Relaxed structures: AgBC4N4

A uniaxial stress strained AgBC4N4 along [001]. Positive strain is tensile. The atoms and the rest of the lattice relaxed, so that the only stress is the imposed one.

AgBC4N4 (P-43m), -1% uniaxial strain along [001], relaxed in r2SCAN (our DFT code):
{"group": "P-42m", "cell": {"a": 5.771, "c": 5.686}, "sites": [["Ag", "1a", 0, 0, 0], ["B", "1b", 0.5, 0.5, 0.5], ["C", "4n", 0.3413, 0.3413, 0.3397], ["N", "4n", 0.2256, 0.2256, 0.2242]]}

AgBC4N4 (P-43m), -1% uniaxial strain along [001], relaxed in PBEsol (our DFT code):
{"group": "P-42m", "cell": {"a": 5.715, "c": 5.632}, "sites": [["Ag", "1a", 0, 0, 0], ["B", "1b", 0.5, 0.5, 0.5], ["C", "4n", 0.34, 0.34, 0.3386], ["N", "4n", 0.2223, 0.2223, 0.2214]]}

AgBC4N4 (P-43m), -1% uniaxial strain along [001], relaxed in LDA (SIESTA):
{"group": "P-42m", "cell": {"a": 5.666, "c": 5.583}, "sites": [["Ag", "1a", 0, 0, 0], ["B", "1b", 0.5, 0.5, 0.5], ["C", "4n", 0.339, 0.339, 0.3375], ["N", "4n", 0.2182, 0.2182, 0.2176]]}

AgBC4N4 (P-43m), -2% uniaxial strain along [001], relaxed in r2SCAN (our DFT code):
{"group": "P-42m", "cell": {"a": 5.798, "c": 5.629}, "sites": [["Ag", "1a", 0, 0, 0], ["B", "1b", 0.5, 0.5, 0.5], ["C", "4n", 0.3418, 0.3418, 0.3386], ["N", "4n", 0.226, 0.226, 0.2233]]}

AgBC4N4 (P-43m), -2% uniaxial strain along [001], relaxed in PBEsol (our DFT code):
{"group": "P-42m", "cell": {"a": 5.742, "c": 5.576}, "sites": [["Ag", "1a", 0, 0, 0], ["B", "1b", 0.5, 0.5, 0.5], ["C", "4n", 0.3405, 0.3405, 0.3376], ["N", "4n", 0.2225, 0.2225, 0.2209]]}

AgBC4N4 (P-43m), -2% uniaxial strain along [001], relaxed in LDA (SIESTA):
{"group": "P-42m", "cell": {"a": 5.692, "c": 5.526}, "sites": [["Ag", "1a", 0, 0, 0], ["B", "1b", 0.5, 0.5, 0.5], ["C", "4n", 0.3394, 0.3394, 0.3365], ["N", "4n", 0.2183, 0.2183, 0.2172]]}

AgBC4N4 (P-43m), -3% uniaxial strain along [001], relaxed in r2SCAN (our DFT code):
{"group": "P-42m", "cell": {"a": 5.825, "c": 5.571}, "sites": [["Ag", "1a", 0, 0, 0], ["B", "1b", 0.5, 0.5, 0.5], ["C", "4n", 0.3423, 0.3423, 0.3375], ["N", "4n", 0.2264, 0.2264, 0.2224]]}

AgBC4N4 (P-43m), -3% uniaxial strain along [001], relaxed in PBEsol (our DFT code):
{"group": "P-42m", "cell": {"a": 5.768, "c": 5.519}, "sites": [["Ag", "1a", 0, 0, 0], ["B", "1b", 0.5, 0.5, 0.5], ["C", "4n", 0.3409, 0.3409, 0.3366], ["N", "4n", 0.2228, 0.2228, 0.2203]]}

AgBC4N4 (P-43m), -3% uniaxial strain along [001], relaxed in LDA (SIESTA):
{"group": "P-42m", "cell": {"a": 5.718, "c": 5.47}, "sites": [["Ag", "1a", 0, 0, 0], ["B", "1b", 0.5, 0.5, 0.5], ["C", "4n", 0.3399, 0.3399, 0.3355], ["N", "4n", 0.2185, 0.2185, 0.2169]]}

AgBC4N4 (P-43m), -3% uniaxial strain along [001], other dimensions held, relaxed in r2SCAN (our DFT code):
{"group": "P-42m", "cell": {"a": 5.744, "c": 5.571}, "sites": [["Ag", "1a", 0, 0, 0], ["B", "1b", 0.5, 0.5, 0.5], ["C", "4n", 0.3411, 0.3411, 0.3379], ["N", "4n", 0.2243, 0.2243, 0.2218]]}

AgBC4N4 (P-43m), -3% uniaxial strain along [001], other dimensions held, relaxed in PBEsol (our DFT code):
{"group": "P-42m", "cell": {"a": 5.689, "c": 5.519}, "sites": [["Ag", "1a", 0, 0, 0], ["B", "1b", 0.5, 0.5, 0.5], ["C", "4n", 0.3399, 0.3399, 0.3369], ["N", "4n", 0.2209, 0.2209, 0.2195]]}

AgBC4N4 (P-43m), -3% uniaxial strain along [001], other dimensions held, relaxed in LDA (SIESTA):
{"group": "P-42m", "cell": {"a": 5.639, "c": 5.47}, "sites": [["Ag", "1a", 0, 0, 0], ["B", "1b", 0.5, 0.5, 0.5], ["C", "4n", 0.3391, 0.3391, 0.3361], ["N", "4n", 0.2169, 0.2169, 0.2162]]}
